Computed properties of Sn2Pb2P2BrCl (P2/m)

Sn2Pb2P2BrCl was modelled from Pb2PBr (R-3m; itself made from PbSe by substitution) by making a 1 + 1 superlattice of Pb and Sn (10-10) planes (on the ordered crystal's own axes), then replacing 50% of the Br by Cl in an ordered pattern.

How was it computed?
GPAW relaxed the cell in PBEsol, with GPAW's PBE PAW data sets, plane waves to 550 eV, Gaussian smearing of 0.02 eV. A copy was also relaxed with the machine-learned potential PET-OMAD-S and r2SCAN (VASP).

Computing times, on virtual CPUs of a shared server
Method | k-points | One run
PBEsol (GPAW) | 6×4×3 | 2.6 min on 2 CPUs
r2SCAN (VASP) | 6×4×3 | not given
PBE0 (VASP) | 3×2×2 | not given
PET-OMAD-S | n/a | under 1 s on 1 CPU
One run is the wall time to compute the 8-atom cell from scratch, at fixed geometry with those k-points, plus any analysis of its bands, orbitals and charges, which differs between methods.

The formation energy's elemental references include the Br2 molecule and orthorhombic P.

Where are the atoms?
data_Sn2Pb2P2BrCl
_symmetry_space_group_name_H-M 'P2/m'
_symmetry_Int_Tables_number 10
_cell_length_a 7.145
_cell_length_b 4.156
_cell_length_c 7.609
_cell_angle_alpha 90
_cell_angle_beta 109.08
_cell_angle_gamma 90
loop_
_atom_site_label
_atom_site_fract_x
_atom_site_fract_y
_atom_site_fract_z
P1 0.5 0 0.5
P2 0 0.5 0.5
Cl1 0 0 0
Br1 0.5 0.5 0
Sn1 0.2361 0 0.6991
Pb1 0.2564 0.5 0.2793

What is known of its stability?
At 0 K, PBEsol finds no imaginary vibration at the zone centre.

What does the calculation predict?
Property | Method and value
Formation energy (eV/atom) | PBEsol gives −0.385, PET-OMAD-S gives −0.379, r2SCAN gives −0.427
Volume per atom (Å³) | PBEsol gives 26.69, PET-OMAD-S gives 26.78, r2SCAN gives 27.77
Bulk modulus (GPa) | PBEsol gives 47, PET-OMAD-S gives 43

It has no band gap in PBEsol.